Relaxed structures: YSc4Hf

In YSc4Hf, one Y atom in 6 was replaced by Ti, Zr or Ta. All runs used one cell of 36 atoms, in which the atoms and the lattice relaxed.

YSc4Hf (Amm2), relaxed in r2SCAN:
{"group": "Amm2", "cell": {"a": 5.218, "b": 3.328, "c": 17.64}, "sites": [["Hf", "2b", 0.5, 0, 0.2226], ["Sc", "2a", 0, 0, 0.327], ["Sc", "2a", 0, 0, 0.6707], ["Sc", "2b", 0.5, 0, 0.5662], ["Sc", "2b", 0.5, 0, 0.882], ["Y", "2a", 0, 0, 0.0003]]}

Ti substituting for Y in YSc4Hf (Amm2), 1 in 6, relaxed in r2SCAN:
{"group": "Imm2", "cell": {"a": 9.935, "b": 10.386, "c": 17.473}, "sites": [["Hf", "4d", 0, 0.2504, 0.2223], ["Hf", "8e", 0.1652, 0.25, 0.7222], ["Sc", "2a", 0, 0, 0.3264], ["Sc", "2a", 0, 0, 0.6717], ["Sc", "2b", 0, 0.5, 0.3282], ["Sc", "2b", 0, 0.5, 0.6699], ["Sc", "4c", 0.1638, 0, 0.168], ["Sc", "4c", 0.1646, 0, 0.8307], ["Sc", "4c", 0.165, 0.5, 0.8278], ["Sc", "4c", 0.1666, 0.5, 0.1709], ["Sc", "4d", 0, 0.2402, 0.8878], ["Sc", "4d", 0, 0.2517, 0.565], ["Sc", "8e", 0.1616, 0.2427, 0.0631], ["Sc", "8e", 0.1663, 0.2479, 0.3815], ["Ti", "2a", 0, 0, 0.0032], ["Y", "2b", 0, 0.5, 0.0004], ["Y", "4c", 0.1674, 0, 0.5009], ["Y", "4c", 0.1754, 0.5, 0.499]]}

Ti substituting for Y in YSc4Hf (Amm2), 1 in 6, relaxed in PBEsol:
{"group": "Imm2", "cell": {"a": 9.781, "b": 10.219, "c": 17.152}, "sites": [["Hf", "4d", 0, 0.2504, 0.2225], ["Hf", "8e", 0.1654, 0.2501, 0.7224], ["Sc", "2a", 0, 0, 0.3272], ["Sc", "2a", 0, 0, 0.6719], ["Sc", "2b", 0, 0.5, 0.329], ["Sc", "2b", 0, 0.5, 0.6705], ["Sc", "4c", 0.1637, 0, 0.1682], ["Sc", "4c", 0.1642, 0, 0.8316], ["Sc", "4c", 0.1654, 0.5, 0.8284], ["Sc", "4c", 0.1669, 0.5, 0.1712], ["Sc", "4d", 0, 0.2417, 0.8875], ["Sc", "4d", 0, 0.2515, 0.5644], ["Sc", "8e", 0.1615, 0.2434, 0.0623], ["Sc", "8e", 0.1662, 0.2486, 0.3816], ["Ti", "2a", 0, 0, 0.0019], ["Y", "2b", 0, 0.5, 0.0001], ["Y", "4c", 0.1673, 0, 0.5005], ["Y", "4c", 0.1746, 0.5, 0.499]]}

Zr substituting for Y in YSc4Hf (Amm2), 1 in 6, relaxed in r2SCAN:
{"group": "Imm2", "cell": {"a": 9.961, "b": 10.404, "c": 17.531}, "sites": [["Hf", "4d", 0, 0.2498, 0.2222], ["Hf", "8e", 0.1656, 0.2498, 0.7223], ["Sc", "2a", 0, 0, 0.3267], ["Sc", "2a", 0, 0, 0.6711], ["Sc", "2b", 0, 0.5, 0.3275], ["Sc", "2b", 0, 0.5, 0.6706], ["Sc", "4c", 0.1641, 0, 0.8298], ["Sc", "4c", 0.1655, 0.5, 0.8277], ["Sc", "4c", 0.1659, 0, 0.1687], ["Sc", "4c", 0.1665, 0.5, 0.1709], ["Sc", "4d", 0, 0.2435, 0.8859], ["Sc", "4d", 0, 0.2512, 0.5654], ["Sc", "8e", 0.1638, 0.2454, 0.0641], ["Sc", "8e", 0.166, 0.2486, 0.3813], ["Y", "2b", 0, 0.5, 0.0003], ["Y", "4c", 0.1671, 0, 0.5007], ["Y", "4c", 0.1727, 0.5, 0.4998], ["Zr", "2a", 0, 0, 0.0033]]}

Zr substituting for Y in YSc4Hf (Amm2), 1 in 6, relaxed in PBEsol:
{"group": "Imm2", "cell": {"a": 9.803, "b": 10.242, "c": 17.2}, "sites": [["Hf", "4d", 0, 0.2499, 0.2224], ["Hf", "8e", 0.1658, 0.2498, 0.7224], ["Sc", "2a", 0, 0, 0.3275], ["Sc", "2a", 0, 0, 0.6714], ["Sc", "2b", 0, 0.5, 0.3283], ["Sc", "2b", 0, 0.5, 0.671], ["Sc", "4c", 0.164, 0, 0.8307], ["Sc", "4c", 0.1655, 0, 0.169], ["Sc", "4c", 0.1657, 0.5, 0.8283], ["Sc", "4c", 0.1667, 0.5, 0.1712], ["Sc", "4d", 0, 0.2446, 0.8857], ["Sc", "4d", 0, 0.2509, 0.5645], ["Sc", "8e", 0.1636, 0.2459, 0.0633], ["Sc", "8e", 0.1659, 0.2491, 0.3813], ["Y", "2b", 0, 0.5, 0], ["Y", "4c", 0.1671, 0, 0.5003], ["Y", "4c", 0.1722, 0.5, 0.4997], ["Zr", "2a", 0, 0, 0.0022]]}

Ta substituting for Y in YSc4Hf (Amm2), 1 in 6, relaxed in r2SCAN:
{"group": "Imm2", "cell": {"a": 9.935, "b": 10.379, "c": 17.427}, "sites": [["Hf", "4d", 0, 0.2498, 0.2221], ["Hf", "8e", 0.165, 0.2497, 0.7221], ["Sc", "2a", 0, 0, 0.3264], ["Sc", "2a", 0, 0, 0.6716], ["Sc", "2b", 0, 0.5, 0.3282], ["Sc", "2b", 0, 0.5, 0.6702], ["Sc", "4c", 0.1629, 0, 0.8319], ["Sc", "4c", 0.164, 0, 0.167], ["Sc", "4c", 0.1646, 0.5, 0.8282], ["Sc", "4c", 0.1663, 0.5, 0.171], ["Sc", "4d", 0, 0.2383, 0.8892], ["Sc", "4d", 0, 0.2523, 0.5645], ["Sc", "8e", 0.1607, 0.2416, 0.0623], ["Sc", "8e", 0.1655, 0.2476, 0.3809], ["Ta", "2a", 0, 0, 0.0054], ["Y", "2b", 0, 0.5, 0.0006], ["Y", "4c", 0.1675, 0, 0.501], ["Y", "4c", 0.178, 0.5, 0.4992]]}

Ta substituting for Y in YSc4Hf (Amm2), 1 in 6, relaxed in PBEsol:
{"group": "Imm2", "cell": {"a": 9.777, "b": 10.222, "c": 17.109}, "sites": [["Hf", "4d", 0, 0.25, 0.2224], ["Hf", "8e", 0.1653, 0.2498, 0.7223], ["Sc", "2a", 0, 0, 0.3271], ["Sc", "2a", 0, 0, 0.6718], ["Sc", "2b", 0, 0.5, 0.3289], ["Sc", "2b", 0, 0.5, 0.6707], ["Sc", "4c", 0.1621, 0, 0.8331], ["Sc", "4c", 0.1635, 0, 0.1671], ["Sc", "4c", 0.1651, 0.5, 0.8286], ["Sc", "4c", 0.1667, 0.5, 0.1714], ["Sc", "4d", 0, 0.2403, 0.889], ["Sc", "4d", 0, 0.2516, 0.5639], ["Sc", "8e", 0.1603, 0.2423, 0.0616], ["Sc", "8e", 0.1654, 0.2485, 0.381], ["Ta", "2a", 0, 0, 0.0032], ["Y", "2b", 0, 0.5, 0.0003], ["Y", "4c", 0.1675, 0, 0.5005], ["Y", "4c", 0.1768, 0.5, 0.4993]]}
